Relaxed structures: Sn3S4Se2

The amount of Sb in Sn3S4Se2 was varied, by putting it in place of one Se atom (site 1 of 2) in cells of 36 and 18 atoms. In each cell the atoms and the lattice relaxed.

Sn3S4Se2 (P3m1), relaxed in r2SCAN+D3(BJ) (our DFT code):
{"group": "P3m1", "cell": {"a": 3.715, "c": 18.128}, "sites": [["S", "1b", "1/3", "2/3", 0.4158], ["S", "1c", "2/3", "1/3", 0.2566], ["S", "1c", "2/3", "1/3", 0.5801], ["S", "1c", "2/3", "1/3", 0.918], ["Se", "1b", "1/3", "2/3", 0.0864], ["Se", "1b", "1/3", "2/3", 0.7484], ["Sn", "1a", 0, 0, 0.3364], ["Sn", "1a", 0, 0, 0.6602], ["Sn", "1a", 0, 0, 0.9982]]}

Sn3S4Se2 (P3m1), relaxed in rVV10 (VASP):
{"group": "P3m1", "cell": {"a": 3.809, "c": 17.723}, "sites": [["S", "1b", "1/3", "2/3", 0.4197], ["S", "1c", "2/3", "1/3", 0.2538], ["S", "1c", "2/3", "1/3", 0.5757], ["S", "1c", "2/3", "1/3", 0.9143], ["Se", "1b", "1/3", "2/3", 0.0905], ["Se", "1b", "1/3", "2/3", 0.7518], ["Sn", "1a", 0, 0, 0.337], ["Sn", "1a", 0, 0, 0.6592], ["Sn", "1a", 0, 0, 0.998]]}

Sn3S4Se2 (P3m1), relaxed in LDA (our DFT code):
{"group": "P3m1", "cell": {"a": 3.689, "c": 17.287}, "sites": [["S", "1b", "1/3", "2/3", 0.4204], ["S", "1c", "2/3", "1/3", 0.253], ["S", "1c", "2/3", "1/3", 0.5753], ["S", "1c", "2/3", "1/3", 0.9136], ["Se", "1b", "1/3", "2/3", 0.0907], ["Se", "1b", "1/3", "2/3", 0.7523], ["Sn", "1a", 0, 0, 0.337], ["Sn", "1a", 0, 0, 0.6596], ["Sn", "1a", 0, 0, 0.9981]]}

Sn3S4Se2 (P3m1), relaxed in vdW-DF2 (VASP):
{"group": "P3m1", "cell": {"a": 3.902, "c": 18.429}, "sites": [["S", "1b", "1/3", "2/3", 0.4175], ["S", "1c", "2/3", "1/3", 0.2568], ["S", "1c", "2/3", "1/3", 0.5778], ["S", "1c", "2/3", "1/3", 0.917], ["Se", "1b", "1/3", "2/3", 0.088], ["Se", "1b", "1/3", "2/3", 0.7486], ["Sn", "1a", 0, 0, 0.3374], ["Sn", "1a", 0, 0, 0.6588], ["Sn", "1a", 0, 0, 0.9982]]}

Sn3S4Se2 (P3m1), relaxed in r2SCAN+D3(BJ)-ATM (our DFT code):
{"group": "P3m1", "cell": {"a": 3.719, "c": 18.275}, "sites": [["S", "1b", "1/3", "2/3", 0.4151], ["S", "1c", "2/3", "1/3", 0.2572], ["S", "1c", "2/3", "1/3", 0.5808], ["S", "1c", "2/3", "1/3", 0.9187], ["Se", "1b", "1/3", "2/3", 0.0857], ["Se", "1b", "1/3", "2/3", 0.7478], ["Sn", "1a", 0, 0, 0.3363], ["Sn", "1a", 0, 0, 0.6602], ["Sn", "1a", 0, 0, 0.9982]]}

Sn3S4Se2 (P3m1), relaxed in HSE06+D3(BJ) (our DFT code):
{"group": "P3m1", "cell": {"a": 3.679, "c": 17.448}, "sites": [["S", "1b", "1/3", "2/3", 0.4179], ["S", "1c", "2/3", "1/3", 0.2539], ["S", "1c", "2/3", "1/3", 0.5779], ["S", "1c", "2/3", "1/3", 0.9154], ["Se", "1b", "1/3", "2/3", 0.0891], ["Se", "1b", "1/3", "2/3", 0.7515], ["Sn", "1a", 0, 0, 0.3361], ["Sn", "1a", 0, 0, 0.6604], ["Sn", "1a", 0, 0, 0.998]]}

Sb substituting for Se (site 1 of 2) in Sn3S4Se2 (P3m1), 12.5% Sb, spin-polarized, relaxed in r2SCAN+D3(BJ) (our DFT code):
{"group": "P3m1", "cell": {"a": 7.425, "c": 18.4}, "sites": [["S", "1a", 0, 0, 0.4169], ["S", "1c", "2/3", "1/3", 0.2599], ["S", "1c", "2/3", "1/3", 0.5805], ["S", "1c", "2/3", "1/3", 0.917], ["S", "3d", 0.1667, 0.3335, 0.5806], ["S", "3d", 0.1674, 0.3348, 0.2604], ["S", "3d", 0.1704, 0.3407, 0.9139], ["S", "3d", 0.5005, 0.0011, 0.4174], ["Sb", "1a", 0, 0, 0.1003], ["Se", "1a", 0, 0, 0.7465], ["Se", "3d", 0, 0.5, 0.0839], ["Se", "3d", 0.5001, 0.0003, 0.7465], ["Sn", "1b", "1/3", "2/3", 0.34], ["Sn", "1b", "1/3", "2/3", 0.6597], ["Sn", "1b", "1/3", "2/3", 0.9969], ["Sn", "3d", 0.3299, 0.1649, 0.9929], ["Sn", "3d", 0.3335, 0.1667, 0.6595], ["Sn", "3d", 0.3337, 0.1668, 0.3388]]}

Sb substituting for Se (site 1 of 2) in Sn3S4Se2 (P3m1), 12.5% Sb, spin-polarized, relaxed in rVV10 (VASP):
{"group": "P3m1", "cell": {"a": 7.59, "c": 18.145}, "sites": [["S", "1a", 0, 0, 0.4207], ["S", "1c", "2/3", "1/3", 0.2579], ["S", "1c", "2/3", "1/3", 0.5762], ["S", "1c", "2/3", "1/3", 0.9126], ["S", "3d", 0.1669, 0.3337, 0.5763], ["S", "3d", 0.167, 0.334, 0.2581], ["S", "3d", 0.1721, 0.3442, 0.9107], ["S", "3d", 0.5004, 0.0008, 0.421], ["Sb", "1a", 0, 0, 0.1073], ["Se", "1a", 0, 0, 0.7489], ["Se", "3d", 0.0003, 0.5001, 0.0889], ["Se", "3d", 0.5001, 0.0001, 0.7487], ["Sn", "1b", "1/3", "2/3", 0.341], ["Sn", "1b", "1/3", "2/3", 0.6583], ["Sn", "1b", "1/3", "2/3", 0.9988], ["Sn", "3d", 0.3307, 0.1653, 0.9911], ["Sn", "3d", 0.3336, 0.1668, 0.6581], ["Sn", "3d", 0.3337, 0.1669, 0.3399]]}

Sb substituting for Se (site 1 of 2) in Sn3S4Se2 (P3m1), 12.5% Sb, spin-polarized, relaxed in LDA (our DFT code):
{"group": "P3m1", "cell": {"a": 7.345, "c": 17.758}, "sites": [["S", "1a", 0, 0, 0.4205], ["S", "1c", "2/3", "1/3", 0.2567], ["S", "1c", "2/3", "1/3", 0.5762], ["S", "1c", "2/3", "1/3", 0.913], ["S", "3d", 0.1669, 0.3338, 0.5763], ["S", "3d", 0.1671, 0.3341, 0.2567], ["S", "3d", 0.1721, 0.3442, 0.9111], ["S", "3d", 0.5004, 0.0008, 0.4208], ["Sb", "1a", 0, 0, 0.1077], ["Se", "1a", 0, 0, 0.7492], ["Se", "3d", 0, 0.5, 0.7492], ["Se", "3d", 0.5002, 0.0005, 0.089], ["Sn", "1b", "1/3", "2/3", 0.3403], ["Sn", "1b", "1/3", "2/3", 0.6588], ["Sn", "1b", "1/3", "2/3", 0.9991], ["Sn", "3d", 0.3305, 0.1653, 0.9921], ["Sn", "3d", 0.3336, 0.1668, 0.6586], ["Sn", "3d", 0.3337, 0.1668, 0.339]]}

Sb substituting for Se (site 1 of 2) in Sn3S4Se2 (P3m1), 12.5% Sb, spin-polarized, relaxed in vdW-DF2 (VASP) (doubtful):
{"group": "P3m1", "cell": {"a": 7.797, "c": 18.797}, "sites": [["S", "1a", 0, 0, 0.4193], ["S", "1c", "2/3", "1/3", 0.2611], ["S", "1c", "2/3", "1/3", 0.5781], ["S", "1c", "2/3", "1/3", 0.9143], ["S", "3d", 0.1662, 0.3324, 0.2613], ["S", "3d", 0.1668, 0.3336, 0.5783], ["S", "3d", 0.1722, 0.3444, 0.9128], ["S", "3d", 0.5003, 0.0007, 0.4192], ["Sb", "1a", 0, 0, 0.1058], ["Se", "1a", 0, 0, 0.7459], ["Se", "3d", 0.0021, 0.5011, 0.0866], ["Se", "3d", 0.5001, 0.0002, 0.7458], ["Sn", "1b", "1/3", "2/3", 0.3412], ["Sn", "1b", "1/3", "2/3", 0.6578], ["Sn", "1b", "1/3", "2/3", 0.9987], ["Sn", "3d", 0.3315, 0.1657, 0.9901], ["Sn", "3d", 0.3336, 0.1668, 0.6576], ["Sn", "3d", 0.3337, 0.1669, 0.3409]]}

Sb substituting for Se (site 1 of 2) in Sn3S4Se2 (P3m1), 12.5% Sb, spin-polarized, relaxed in r2SCAN+D3(BJ)-ATM (our DFT code):
{"group": "P3m1", "cell": {"a": 7.433, "c": 18.539}, "sites": [["S", "1a", 0, 0, 0.4163], ["S", "1c", "2/3", "1/3", 0.2605], ["S", "1c", "2/3", "1/3", 0.5813], ["S", "1c", "2/3", "1/3", 0.9177], ["S", "3d", 0.1667, 0.3335, 0.5813], ["S", "3d", 0.1673, 0.3347, 0.261], ["S", "3d", 0.17, 0.3401, 0.9145], ["S", "3d", 0.5005, 0.0011, 0.4167], ["Sb", "1a", 0, 0, 0.0997], ["Se", "1a", 0, 0, 0.746], ["Se", "3d", 0.5001, 0.0002, 0.083], ["Se", "3d", 0.5001, 0.0003, 0.746], ["Sn", "1b", "1/3", "2/3", 0.3399], ["Sn", "1b", "1/3", "2/3", 0.6598], ["Sn", "1b", "1/3", "2/3", 0.9966], ["Sn", "3d", 0.3297, 0.1649, 0.9931], ["Sn", "3d", 0.3335, 0.1667, 0.6597], ["Sn", "3d", 0.3337, 0.1668, 0.3388]]}

Sb substituting for Se (site 1 of 2) in Sn3S4Se2 (P3m1), 25% Sb, relaxed in r2SCAN+D3(BJ) (our DFT code):
18
Lattice="3.7004 0 0 -1.8502 3.2046 0 0 0 37.047" pbc="T T T"
Sb 0 2.136 1.796
S 1.85 1.068 5.017
Sn 0 0 6.481
S 0 2.136 7.924
S 1.85 1.068 10.921
Sn 0 0 12.378
Se 0 2.136 13.982
S 1.85 1.068 17.063
Sn 0 0 18.521
Se 0 2.136 20.125
S 1.85 1.068 23.221
Sn 0 0 24.672
S 0 2.136 26.116
S 1.85 1.068 29.107
Sn 0 0 30.564
Se 0 2.136 32.172
S 1.85 1.068 35.214
Sn 0 0 36.673

Sb substituting for Se (site 1 of 2) in Sn3S4Se2 (P3m1), 25% Sb, relaxed in rVV10 (VASP):
18
Lattice="3.7888 0 0 -1.8944 3.2812 0 0 0 36.2167" pbc="T T T"
Sb 0 2.187 2.124
S 1.894 1.094 4.778
Sn 0 0 6.34
S 0 2.187 7.809
S 1.894 1.094 10.574
Sn 0 0 12.063
Se 0 2.187 13.708
S 1.894 1.094 16.598
Sn 0 0 18.088
Se 0 2.187 19.734
S 1.894 1.094 22.646
Sn 0 0 24.126
S 0 2.187 25.598
S 1.894 1.094 28.372
Sn 0 0 29.858
Se 0 2.187 31.515
S 1.894 1.094 34.325
Sn 0 0 35.802

Sb substituting for Se (site 1 of 2) in Sn3S4Se2 (P3m1), 25% Sb, relaxed in LDA (our DFT code):
18
Lattice="3.6685 0 0 -1.8342 3.177 0 0 0 35.1566" pbc="T T T"
Sb 0 2.118 1.979
S 1.834 1.059 4.539
Sn 0 0 6.057
S 0 2.118 7.505
S 1.834 1.059 10.214
Sn 0 0 11.679
Se 0 2.118 13.286
S 1.834 1.059 16.092
Sn 0 0 17.558
Se 0 2.118 19.166
S 1.834 1.059 21.982
Sn 0 0 23.44
S 0 2.118 24.89
S 1.834 1.059 27.595
Sn 0 0 29.058
Se 0 2.118 30.673
S 1.834 1.059 33.398
Sn 0 0 34.875

Sb substituting for Se (site 1 of 2) in Sn3S4Se2 (P3m1), 25% Sb, relaxed in vdW-DF2 (VASP):
18
Lattice="3.8894 0 0 -1.9447 3.3684 0 0 0 37.688" pbc="T T T"
Sb 0 2.246 2.241
S 1.945 1.123 5.062
Sn 0 0 6.63
S 0 2.246 8.106
S 1.945 1.123 11.079
Sn 0 0 12.577
Se 0 2.246 14.234
S 1.945 1.123 17.332
Sn 0 0 18.832
Se 0 2.246 20.489
S 1.945 1.123 23.599
Sn 0 0 25.086
S 0 2.246 26.567
S 1.945 1.123 29.53
Sn 0 0 31.023
Se 0 2.246 32.69
S 1.945 1.123 35.747
Sn 0 0 37.213

Sb substituting for Se (site 1 of 2) in Sn3S4Se2 (P3m1), 25% Sb, relaxed in r2SCAN+D3(BJ)-ATM (our DFT code):
18
Lattice="3.7033 0 0 -1.8517 3.2072 0 0 0 37.3023" pbc="T T T"
Sb 0 2.138 1.813
S 1.852 1.069 5.047
Sn 0 0 6.512
S 0 2.138 7.955
S 1.852 1.069 11.001
Sn 0 0 12.458
Se 0 2.138 14.063
S 1.852 1.069 17.192
Sn 0 0 18.651
Se 0 2.138 20.254
S 1.852 1.069 23.387
Sn 0 0 24.839
S 0 2.138 26.282
S 1.852 1.069 29.324
Sn 0 0 30.781
Se 0 2.138 32.388
S 1.852 1.069 35.482
Sn 0 0 36.942

Sb substituting for Se (site 1 of 2) in Sn3S4Se2 (P3m1), 25% Sb, relaxed in HSE06+D3(BJ) (VASP):
18
Lattice="3.6508 0 0 -1.8254 3.1617 0 0 0 35.7162" pbc="T T T"
Sb 0 2.108 1.835
S 1.825 1.054 4.767
Sn 0 0 6.23
S 0 2.108 7.665
S 1.825 1.054 10.478
Sn 0 0 11.928
Se 0 2.108 13.525
S 1.825 1.054 16.399
Sn 0 0 17.85
Se 0 2.108 19.447
S 1.825 1.054 22.333
Sn 0 0 23.778
S 0 2.108 25.214
S 1.825 1.054 28.022
Sn 0 0 29.471
Se 0 2.108 31.072
S 1.825 1.054 33.919
Sn 0 0 35.37
